Relaxed structures: Si2CGe

The amount of B in Si2CGe was varied, by putting it in place of one C atom (site 2 of 2) in cells of 32 and 16 atoms. In each cell the atoms and the lattice relaxed.

B substituting for C (site 2 of 2) in Si2CGe (P3m1), 12.5% B, relaxed in PBEsol (GPAW):
{"group": "P3m1", "cell": {"a": 6.873, "c": 11.915}, "sites": [["B", "1a", 0, 0, 0.4792], ["C", "1c", "2/3", "1/3", 0.2724], ["C", "3d", 0.0018, 0.5009, 0.479], ["C", "3d", 0.1691, 0.3382, 0.272], ["Ge", "1a", 0, 0, 0.0295], ["Ge", "1b", "1/3", "2/3", 0.7324], ["Ge", "3d", 0.0019, 0.501, 0.0275], ["Ge", "3d", 0.335, 0.1675, 0.7374], ["Si", "1a", 0, 0, 0.2332], ["Si", "1a", 0, 0, 0.6439], ["Si", "1b", "1/3", "2/3", 0.9301], ["Si", "1c", "2/3", "1/3", 0.4336], ["Si", "3d", 0.0028, 0.5014, 0.2289], ["Si", "3d", 0.1678, 0.3355, 0.4345], ["Si", "3d", 0.3338, 0.1669, 0.9339], ["Si", "3d", 0.5011, 0.0022, 0.638]]}
